Relaxed structures: V2Ru

Films of V2Ru were cut with (0001), (10-10), (11-20) or (10-11) faces. Each has the bulk's composition, and bare surfaces. Indices refer to the conventional cell of the ordered crystal (P-3m1). On the cubic axes of the simpler crystal in which V and Ru aren't told apart, (0001) is of the type {111}, (10-10) is of the type {211}, (11-20) is of the type {110} and (10-11) is of the type {411}. The in-plane lattice was held at the bulk's, and all atoms relaxed.

V2Ru (P-3m1), relaxed in r2SCAN:
{"group": "P-3m1", "cell": {"a": 4.13, "c": 2.688}, "sites": [["Ru", "1a", 0, 0, 0], ["V", "2d", "1/3", "2/3", 0.3362]]}

V2Ru (P-3m1), relaxed in r2SCAN+D3(BJ):
{"group": "P-3m1", "cell": {"a": 4.11, "c": 2.673}, "sites": [["Ru", "1a", 0, 0, 0], ["V", "2d", "1/3", "2/3", 0.3368]]}

The (0001) surface of V2Ru (P-3m1), 13.3 Å film, relaxed in r2SCAN:
15
Lattice="4.1298 0 0 -2.0649 3.5765 0 0 0 25.4328" pbc="T T F"
V 0 2.384 6.664
Ru 0 0 7.411
V 2.065 1.192 8.154
V 0 2.384 9.103
Ru 0 0 10.031
V 2.065 1.192 10.933
V 0 2.384 11.82
Ru 0 0 12.716
V 2.065 1.192 13.613
V 0 2.384 14.5
Ru 0 0 15.402
V 2.065 1.192 16.33
V 0 2.384 17.279
Ru 0 0 18.022
V 2.065 1.192 18.768

The (0001) surface of V2Ru (P-3m1), 13.3 Å film, relaxed in PBEsol:
15
Lattice="4.1129 0 0 -2.0565 3.5619 0 0 0 25.4328" pbc="T T F"
V 0 2.375 6.721
Ru 0 0 7.455
V 2.056 1.187 8.194
V 0 2.375 9.15
Ru 0 0 10.057
V 2.056 1.187 10.955
V 0 2.375 11.824
Ru 0 0 12.716
V 2.056 1.187 13.609
V 0 2.375 14.477
Ru 0 0 15.376
V 2.056 1.187 16.283
V 0 2.375 17.239
Ru 0 0 17.978
V 2.056 1.187 18.712

The (0001) surface of V2Ru (P-3m1), 13.3 Å film, relaxed in r2SCAN+D3(BJ):
15
Lattice="4.1102 0 0 -2.0551 3.5595 0 0 0 25.4328" pbc="T T F"
V 0 2.373 6.668
Ru 0 0 7.422
V 2.055 1.187 8.174
V 0 2.373 9.119
Ru 0 0 10.042
V 2.055 1.187 10.944
V 0 2.373 11.821
Ru 0 0 12.716
V 2.055 1.187 13.611
V 0 2.373 14.488
Ru 0 0 15.391
V 2.055 1.187 16.314
V 0 2.373 17.259
Ru 0 0 18.011
V 2.055 1.187 18.765

The (10-10) surface of V2Ru (P-3m1), 10.7 Å film, relaxed in r2SCAN:
9
Lattice="4.1298 0 0 0 2.6884 0 0 0 22.5047" pbc="T T F"
V 0 1.01 6.678
Ru 2.065 0.061 7.697
V 0 1.74 8.848
V 2.065 0.887 10.055
Ru 0 0 11.252
V 2.065 1.801 12.449
V 0 0.948 13.657
Ru 2.065 2.627 14.808
V 0 1.678 15.826

The (10-10) surface of V2Ru (P-3m1), 10.7 Å film, relaxed in PBEsol:
9
Lattice="4.1129 0 0 0 2.6613 0 0 0 22.5047" pbc="T T F"
V 0 1.003 6.691
Ru 2.056 0.062 7.705
V 0 1.724 8.859
V 2.056 0.885 10.062
Ru 0 0 11.252
V 2.056 1.777 12.443
V 0 0.938 13.646
Ru 2.056 2.6 14.799
V 0 1.659 15.814

The (10-10) surface of V2Ru (P-3m1), 10.7 Å film, relaxed in r2SCAN+D3(BJ):
9
Lattice="4.1102 0 0 0 2.6727 0 0 0 22.5047" pbc="T T F"
V 0 1.005 6.679
Ru 2.055 0.059 7.701
V 0 1.731 8.855
V 2.055 0.885 10.059
Ru 0 0 11.252
V 2.055 1.788 12.445
V 0 0.942 13.65
Ru 2.055 2.614 14.804
V 0 1.667 15.826

The (11-20) surface of V2Ru (P-3m1), 10.3 Å film, relaxed in r2SCAN:
15
Lattice="2.6884 0 0 0 7.153 0 0 0 21.2313" pbc="T T F"
V 1.76 1.199 6.534
V 0.928 5.954 6.534
Ru 0 3.576 6.641
Ru 0 0 8.525
V 0.904 2.362 8.535
V 1.785 4.791 8.535
V 1.776 1.201 10.616
Ru 0 3.576 10.616
V 0.912 5.952 10.616
Ru 0 0 12.707
V 0.904 2.362 12.696
V 1.785 4.791 12.696
Ru 0 3.576 14.59
V 1.76 1.199 14.697
V 0.928 5.954 14.697

The (11-20) surface of V2Ru (P-3m1), 10.3 Å film, relaxed in PBEsol:
15
Lattice="2.6613 0 0 0 7.1238 0 0 0 21.2313" pbc="T T F"
V 1.738 1.198 6.552
V 0.924 5.926 6.552
Ru 0 3.562 6.651
Ru 0 0 8.538
V 0.901 2.351 8.545
V 1.76 4.773 8.545
V 1.755 1.196 10.616
Ru 0 3.562 10.616
V 0.906 5.928 10.616
Ru 0 0 12.694
V 0.901 2.351 12.686
V 1.76 4.773 12.686
Ru 0 3.562 14.581
V 1.738 1.198 14.679
V 0.924 5.926 14.679

The (11-20) surface of V2Ru (P-3m1), 10.3 Å film, relaxed in r2SCAN+D3(BJ):
15
Lattice="2.6727 0 0 0 7.119 0 0 0 21.2313" pbc="T T F"
V 1.75 1.191 6.534
V 0.923 5.928 6.534
Ru 0 3.56 6.641
Ru 0 0 8.531
V 0.9 2.352 8.542
V 1.773 4.767 8.542
V 1.764 1.195 10.616
Ru 0 3.56 10.616
V 0.909 5.924 10.616
Ru 0 0 12.7
V 0.9 2.352 12.689
V 1.773 4.767 12.689
Ru 0 3.56 14.591
V 1.75 1.191 14.698
V 0.923 5.928 14.698

The (10-11) surface of V2Ru (P-3m1), 10.7 Å film, relaxed in r2SCAN:
15
Lattice="4.9277 0.0055 0 -1.7347 3.7478 0 0 0 22.9173" pbc="T T F"
V 3.951 1.829 6.662
Ru 1.3 0.602 7.244
V 2.392 3.383 7.896
V 0.206 2.371 8.617
Ru 2.901 1.343 9.295
V 0.669 0.31 10.039
V 1.658 3.043 10.756
Ru -0.576 2.009 11.459
V 2.118 0.98 12.161
V 3.107 3.714 12.879
Ru 0.876 2.681 13.623
V 3.57 1.652 14.3
V 1.384 0.641 15.021
Ru 2.476 3.422 15.674
V -0.174 2.195 16.255

The (10-11) surface of V2Ru (P-3m1), 10.7 Å film, relaxed in PBEsol:
15
Lattice="4.8989 0.0014 0 -1.7276 3.7325 0 0 0 22.9173" pbc="T T F"
V 3.919 1.814 6.701
Ru 1.323 0.612 7.273
V 2.385 3.37 7.911
V 0.225 2.37 8.646
Ru 2.896 1.34 9.309
V 0.67 0.31 10.044
V 1.651 3.03 10.765
Ru -0.574 2 11.459
V 2.1 0.972 12.152
V 3.081 3.692 12.873
Ru 0.855 2.662 13.609
V 3.527 1.632 14.271
V 1.366 0.632 15.006
Ru 2.428 3.39 15.644
V -0.168 2.188 16.217

The (10-11) surface of V2Ru (P-3m1), 10.7 Å film, relaxed in r2SCAN+D3(BJ):
15
Lattice="4.9027 0.0047 0 -1.7265 3.73 0 0 0 22.9173" pbc="T T F"
V 3.915 1.812 6.665
Ru 1.306 0.605 7.246
V 2.379 3.365 7.902
V 0.205 2.36 8.622
Ru 2.885 1.335 9.303
V 0.666 0.308 10.041
V 1.65 3.028 10.76
Ru -0.573 1.999 11.459
V 2.106 0.975 12.158
V 3.091 3.695 12.876
Ru 0.872 2.668 13.614
V 3.552 1.644 14.295
V 1.378 0.638 15.015
Ru 2.451 3.399 15.671
V -0.158 2.191 16.252
